Relaxed structures: Cu2CdSnS4

In Cu2CdSnS4, one Cu atom in 8 was replaced by Ca, Fe or Te. All runs used one cell of 32 atoms, in which the atoms and the lattice relaxed.

Ca substituting for Cu in Cu2CdSnS4 (I-42m), 1 in 8, relaxed in r2SCAN:
{"group": "I-4", "cell": {"a": 7.988, "c": 22.233}, "sites": [["Ca", "2d", 0, 0.5, 0.75], ["Cd", "8g", 0.2413, 0.7459, 0.3795], ["Cu", "2a", 0, 0, 0], ["Cu", "2b", 0, 0, 0.5], ["Cu", "2c", 0, 0.5, 0.25], ["Cu", "4e", 0, 0, 0.2537], ["Cu", "4f", 0, 0.5, 0.5038], ["S", "8g", 0.0043, 0.2515, 0.3053], ["S", "8g", 0.0064, 0.746, 0.0509], ["S", "8g", 0.007, 0.7523, 0.555], ["S", "8g", 0.0077, 0.2207, 0.8155], ["Sn", "8g", 0.2391, 0.2555, 0.3791]]}

Ca substituting for Cu in Cu2CdSnS4 (I-42m), 1 in 8, relaxed in PBEsol:
{"group": "I-4", "cell": {"a": 7.909, "c": 22.108}, "sites": [["Ca", "2d", 0, 0.5, 0.75], ["Cd", "8g", 0.2414, 0.7463, 0.3793], ["Cu", "2a", 0, 0, 0], ["Cu", "2b", 0, 0, 0.5], ["Cu", "2c", 0, 0.5, 0.25], ["Cu", "4e", 0, 0, 0.2537], ["Cu", "4f", 0, 0.5, 0.5038], ["S", "8g", 0.002, 0.2517, 0.3043], ["S", "8g", 0.0041, 0.7462, 0.05], ["S", "8g", 0.0048, 0.7523, 0.5541], ["S", "8g", 0.0063, 0.2192, 0.815], ["Sn", "8g", 0.2382, 0.2554, 0.3791]]}

Ca substituting for Cu in Cu2CdSnS4 (I-42m), 1 in 8, relaxed in r2SCAN+rVV10:
{"group": "I-4", "cell": {"a": 7.954, "c": 22.117}, "sites": [["Ca", "2d", 0, 0.5, 0.75], ["Cd", "8g", 0.2411, 0.7459, 0.3796], ["Cu", "2a", 0, 0, 0], ["Cu", "2b", 0, 0, 0.5], ["Cu", "2c", 0, 0.5, 0.25], ["Cu", "4e", 0, 0, 0.2538], ["Cu", "4f", 0, 0.5, 0.5041], ["S", "8g", 0.0038, 0.2517, 0.305], ["S", "8g", 0.006, 0.7459, 0.0506], ["S", "8g", 0.0069, 0.7525, 0.5549], ["S", "8g", 0.0075, 0.2203, 0.8155], ["Sn", "8g", 0.2386, 0.2558, 0.379]]}

Fe substituting for Cu in Cu2CdSnS4 (I-42m), 1 in 8, spin-polarized, relaxed in r2SCAN:
{"group": "I-4", "cell": {"a": 7.9, "c": 21.868}, "sites": [["Cd", "8g", 0.2478, 0.7507, 0.3754], ["Cu", "2a", 0, 0, 0], ["Cu", "2b", 0, 0, 0.5], ["Cu", "2c", 0, 0.5, 0.25], ["Cu", "4e", 0, 0, 0.2512], ["Cu", "4f", 0, 0.5, 0.5007], ["Fe", "2d", 0, 0.5, 0.75], ["S", "8g", 0.0058, 0.7494, 0.0545], ["S", "8g", 0.0066, 0.2489, 0.8049], ["S", "8g", 0.0086, 0.7505, 0.5552], ["S", "8g", 0.009, 0.2506, 0.3053], ["Sn", "8g", 0.2477, 0.7502, 0.1243]]}

Fe substituting for Cu in Cu2CdSnS4 (I-42m), 1 in 8, spin-polarized, relaxed in PBEsol:
{"group": "I-4", "cell": {"a": 7.815, "c": 21.761}, "sites": [["Cd", "8g", 0.2478, 0.7515, 0.3751], ["Cu", "2a", 0, 0, 0], ["Cu", "2b", 0, 0, 0.5], ["Cu", "2c", 0, 0.5, 0.25], ["Cu", "4e", 0, 0, 0.2507], ["Cu", "4f", 0, 0.5, 0.5006], ["Fe", "2d", 0, 0.5, 0.75], ["S", "8g", 0.0028, 0.7496, 0.0538], ["S", "8g", 0.0038, 0.2519, 0.803], ["S", "8g", 0.0065, 0.7504, 0.5542], ["S", "8g", 0.007, 0.2505, 0.3043], ["Sn", "8g", 0.2476, 0.751, 0.1245]]}

Fe substituting for Cu in Cu2CdSnS4 (I-42m), 1 in 8, spin-polarized, relaxed in r2SCAN+rVV10:
{"group": "I-4", "cell": {"a": 7.867, "c": 21.752}, "sites": [["Cd", "8g", 0.2478, 0.7509, 0.3753], ["Cu", "2a", 0, 0, 0], ["Cu", "2b", 0, 0, 0.5], ["Cu", "2c", 0, 0.5, 0.25], ["Cu", "4e", 0, 0, 0.2512], ["Cu", "4f", 0, 0.5, 0.5008], ["Fe", "2d", 0, 0.5, 0.75], ["S", "8g", 0.0052, 0.7493, 0.0543], ["S", "8g", 0.0063, 0.2488, 0.8047], ["S", "8g", 0.0085, 0.7505, 0.5551], ["S", "8g", 0.0089, 0.2507, 0.3051], ["Sn", "8g", 0.2474, 0.7503, 0.1243]]}

Te substituting for Cu in Cu2CdSnS4 (I-42m), 1 in 8, spin-polarized, relaxed in r2SCAN:
32
Lattice="5.6301 -5.5707 0.0935 -5.6087 -5.5494 -0.0054 5.5216 0.0763 -11.1211" pbc="T T T"
Sn 2.653 -2.779 -11.051
S 5.877 -8.517 -9.977
S 3.849 -6.691 -9.64
S 7.052 -4.13 -9.523
S 4.118 -1.476 -9.538
Te 2.041 -4.949 -9.243
Cu 8.447 -5.525 -8.295
Cu 5.551 -2.836 -8.251
Cu 5.857 -8.467 -7.771
S 4.296 -9.841 -6.908
S 1.283 -7.081 -6.906
S 7.16 -6.885 -6.875
S 4.373 -4.33 -6.949
Sn 0.005 -5.65 -5.46
Cd 2.933 -2.879 -5.483
Cd 2.846 -8.354 -5.394
Sn 5.735 -5.553 -5.393
S 1.365 -4.244 -3.997
S -1.34 -6.944 -3.894
S 4.346 -6.924 -3.927
S 1.447 -9.802 -3.817
Cu 2.848 -5.561 -2.811
Cu 0.014 -2.817 -2.777
Cu 0.068 -8.321 -2.663
Cu -2.765 -5.584 -2.675
S 1.598 -6.989 -1.554
S 4.152 -4.141 -1.558
S -1.409 -4.117 -1.534
S 1.42 -1.472 -1.539
Cd 0.087 -5.58 -0.063
Sn 2.778 -2.819 -0.011
Cd 5.527 -5.6 0.091

Te substituting for Cu in Cu2CdSnS4 (I-42m), 1 in 8, spin-polarized, relaxed in PBEsol:
32
Lattice="5.5552 -5.5127 0.0947 -5.5413 -5.4988 -0.0053 5.4499 0.0811 -11.0273" pbc="T T T"
Cd 10.918 -5.457 -10.928
Sn 2.605 -2.761 -10.942
S 5.695 -8.418 -9.929
S 3.818 -6.586 -9.504
S 6.958 -4.086 -9.409
S 4.084 -1.447 -9.444
Te 1.967 -4.872 -9.059
Cu 8.338 -5.47 -8.225
Cu 5.471 -2.8 -8.177
Cu 5.814 -8.431 -7.733
S 4.219 -9.737 -6.876
S 1.284 -7 -6.897
S 7.075 -6.833 -6.856
S 4.276 -4.29 -6.947
Cd 2.805 -8.266 -5.36
Sn -0.001 -5.588 -5.413
Sn 5.654 -5.497 -5.363
Cd 2.89 -2.849 -5.447
S 4.275 -6.868 -3.876
S 1.357 -4.186 -3.939
S 1.44 -9.695 -3.779
S -1.333 -6.902 -3.848
Cu 2.802 -5.513 -2.786
Cu -2.727 -5.535 -2.658
Cu 0.023 -2.773 -2.739
Cu 0.067 -8.253 -2.641
S 4.115 -4.121 -1.576
S 1.55 -6.916 -1.541
S -1.386 -4.085 -1.534
S 1.409 -1.437 -1.525
Cd 0.086 -5.501 -0.046
Sn 2.781 -2.788 0.012

Te substituting for Cu in Cu2CdSnS4 (I-42m), 1 in 8, spin-polarized, relaxed in r2SCAN+rVV10:
32
Lattice="5.608 -5.5384 0.0995 -5.5815 -5.5118 -0.0057 5.4905 0.0794 -11.0505" pbc="T T T"
Sn 2.632 -2.763 -10.981
S 5.818 -8.424 -9.935
S 3.802 -6.627 -9.523
S 7.016 -4.112 -9.451
S 4.103 -1.469 -9.479
Te 1.986 -4.893 -9.143
Cu 8.418 -5.487 -8.245
Cu 5.514 -2.825 -8.198
Cu 5.851 -8.424 -7.73
S 4.28 -9.774 -6.872
S 1.284 -7.037 -6.876
S 4.344 -4.332 -6.921
S 7.148 -6.847 -6.836
Cd 2.928 -2.872 -5.457
Cd 2.843 -8.293 -5.36
Sn 0.003 -5.612 -5.431
Sn 5.724 -5.523 -5.359
S 1.357 -4.211 -3.97
S -1.333 -6.906 -3.867
S 4.336 -6.883 -3.891
S 1.453 -9.733 -3.786
Cu 2.84 -5.518 -2.805
Cu -2.751 -5.551 -2.657
Cu 0.014 -2.8 -2.748
Cu 0.077 -8.262 -2.639
S 4.131 -4.108 -1.553
S 1.604 -6.939 -1.546
S -1.396 -4.104 -1.514
S 1.411 -1.456 -1.522
Cd 0.083 -5.567 -0.037
Sn 2.769 -2.794 0.009
Cd 5.497 -5.555 0.091
